Relaxed structures: BiIn2SbTe6

Shear strain was applied to BiIn2SbTe6 between [100] and [010]. The strain is the decrease of the right angle between them, in hundredths of a radian. Indices refer to the conventional cell of the ordered crystal (Cm). Only the atoms relaxed in the strained cells.

BiIn2SbTe6 (Cm), relaxed in rVV10:
{"group": "Cm", "cell": {"a": 20.412, "b": 4.408, "c": 7.594, "beta": 97.6}, "sites": [["Bi", "2a", 0.4007, 0, 0.8], ["In", "2a", 0.1, 0.5, 0.1988], ["In", "2a", 0.4012, 0.5, 0.2997], ["Sb", "2a", 0.0993, 0, 0.6976], ["Te", "2a", 0.0033, 0, 0.0193], ["Te", "2a", 0.1786, 0, 0.3938], ["Te", "2a", 0.1812, 0.5, 0.8919], ["Te", "2a", 0.3169, 0.5, 0.5989], ["Te", "2a", 0.3201, 0, 0.1143], ["Te", "2a", 0.4986, 0, 0.4855]]}

BiIn2SbTe6 (Cm), relaxed in HSE06+D3(BJ):
{"group": "Cm", "cell": {"a": 19.858, "b": 4.235, "c": 7.283, "beta": 97.6}, "sites": [["Bi", "2a", 0.0999, 0.5, 0.1998], ["In", "2a", 0.0968, 0, 0.6991], ["In", "2a", 0.4018, 0, 0.8011], ["Sb", "2a", 0.4005, 0.5, 0.3023], ["Te", "2a", 0.0012, 0.5, 0.5159], ["Te", "2a", 0.1794, 0.5, 0.884], ["Te", "2a", 0.1832, 0, 0.4031], ["Te", "2a", 0.3191, 0, 0.1074], ["Te", "2a", 0.3218, 0.5, 0.6069], ["Te", "2a", 0.4963, 0.5, 0.9804]]}

BiIn2SbTe6 (Cm), +2.25% shear strain between [100] and [010], relaxed in r2SCAN+D3(BJ):
10
Lattice="0.0504 4.2911 0.0003 -0.9787 -0.011 7.3392 10.3554 -2.0338 0.0564" pbc="T T T"
Te 6.643 0.119 0.839
Bi 1.852 2.142 1.468
Sb 8.101 2.26 2.279
Te 3.288 -0.014 2.963
Te -0.456 2.12 3.778
Te 6.231 2.251 4.516
In 1.271 -0.002 5.135
In 7.616 0.1 5.933
Te 2.756 2.135 6.481
Te 9.319 -2.03 7.255

BiIn2SbTe6 (Cm), +2.25% shear strain between [100] and [010], relaxed in rVV10:
10
Lattice="0.0496 4.4075 0 -1.0036 -0.0113 7.5274 10.1821 -2.0889 -0.0004" pbc="T T T"
Te 6.4 0.109 0.817
Bi 1.847 2.206 1.504
Sb 7.905 2.316 2.277
Te 3.333 -0.002 3.015
Te -0.465 2.166 3.873
Te 5.977 2.294 4.562
In 1.32 0.017 5.272
In 7.356 0.087 6.031
Te 2.809 2.211 6.668
Te 9.131 -2.079 7.38

BiIn2SbTe6 (Cm), +2.25% shear strain between [100] and [010], relaxed in HSE06+D3(BJ):
10
Lattice="0.0483 4.2347 0 -0.9716 -0.0108 7.2203 9.9077 -2.007 0.0058" pbc="T T T"
Te 6.236 0.104 0.781
Bi 1.808 2.123 1.443
Sb 7.692 2.222 2.189
Te 3.247 0.001 2.909
Te -0.454 2.085 3.724
Te 5.827 2.206 4.385
In 1.249 0.007 5.049
In 7.198 0.09 5.79
Te 2.729 2.121 6.386
Te 8.88 -1.999 7.086

BiIn2SbTe6 (Cm), +4.5% shear strain between [100] and [010], relaxed in r2SCAN+D3(BJ):
10
Lattice="0.1009 4.2911 0.0005 -0.9787 -0.022 7.3392 10.3302 -1.922 0.0562" pbc="T T T"
Te 6.644 0.239 0.849
Bi 1.872 2.137 1.462
Sb 8.13 2.374 2.285
Te 3.287 -0.029 2.952
Te -0.431 2.094 3.781
Te 6.256 2.359 4.522
In 1.278 -0.005 5.13
In 7.612 0.202 5.937
Te 2.781 2.122 6.477
Te 9.292 -1.915 7.254

BiIn2SbTe6 (Cm), +4.5% shear strain between [100] and [010], relaxed in rVV10:
10
Lattice="0.0992 4.4075 0 -1.0036 -0.0226 7.5274 10.1574 -1.9741 -0.0004" pbc="T T T"
Te 6.4 0.22 0.826
Bi 1.861 2.206 1.501
Sb 7.941 2.431 2.281
Te 3.332 -0.008 3.004
Te -0.442 2.128 3.871
Te 5.999 2.386 4.561
In 1.338 0.036 5.273
In 7.341 0.174 6.035
Te 2.837 2.219 6.669
Te 9.106 -1.953 7.377

BiIn2SbTe6 (Cm), +4.5% shear strain between [100] and [010], relaxed in HSE06+D3(BJ):
10
Lattice="0.0965 4.2347 0.0001 -0.9716 -0.0217 7.2203 9.8835 -1.8967 0.0058" pbc="T T T"
Te 6.237 0.207 0.793
Bi 1.823 2.128 1.436
Sb 7.723 2.326 2.197
Te 3.243 -0.001 2.895
Te -0.428 2.05 3.725
Te 5.849 2.298 4.387
In 1.26 0.016 5.049
In 7.19 0.184 5.795
Te 2.757 2.125 6.385
Te 8.855 -1.881 7.078

BiIn2SbTe6 (Cm), +6.75% shear strain between [100] and [010], relaxed in r2SCAN+D3(BJ):
10
Lattice="0.1513 4.2911 0.0008 -0.9787 -0.033 7.3392 10.305 -1.8102 0.0561" pbc="T T T"
Te 6.645 0.363 0.867
Bi 1.888 2.128 1.453
Sb 8.165 2.492 2.295
Te 3.285 -0.048 2.932
Te -0.403 2.072 3.781
Te 6.283 2.471 4.531
In 1.288 -0.012 5.12
In 7.602 0.307 5.949
Te 2.806 2.105 6.469
Te 9.264 -1.801 7.253

BiIn2SbTe6 (Cm), +6.75% shear strain between [100] and [010], relaxed in rVV10:
10
Lattice="0.1488 4.4075 0 -1.0036 -0.0339 7.5274 10.1326 -1.8593 -0.0004" pbc="T T T"
Te 6.4 0.328 0.842
Bi 1.865 2.206 1.496
Sb 7.985 2.546 2.288
Te 3.328 -0.013 2.986
Te -0.421 2.089 3.87
Te 6.022 2.474 4.556
In 1.368 0.062 5.277
In 7.314 0.257 6.041
Te 2.868 2.231 6.675
Te 9.084 -1.829 7.368

BiIn2SbTe6 (Cm), +6.75% shear strain between [100] and [010], relaxed in HSE06+D3(BJ):
10
Lattice="0.1447 4.2347 0.0001 -0.9716 -0.0325 7.2203 9.8594 -1.7864 0.0057" pbc="T T T"
Te 6.243 0.318 0.812
Bi 1.83 2.129 1.427
Sb 7.764 2.435 2.207
Te 3.238 -0.003 2.873
Te -0.403 2.024 3.728
Te 5.873 2.391 4.39
In 1.277 0.018 5.044
In 7.172 0.273 5.801
Te 2.782 2.121 6.383
Te 8.828 -1.76 7.074
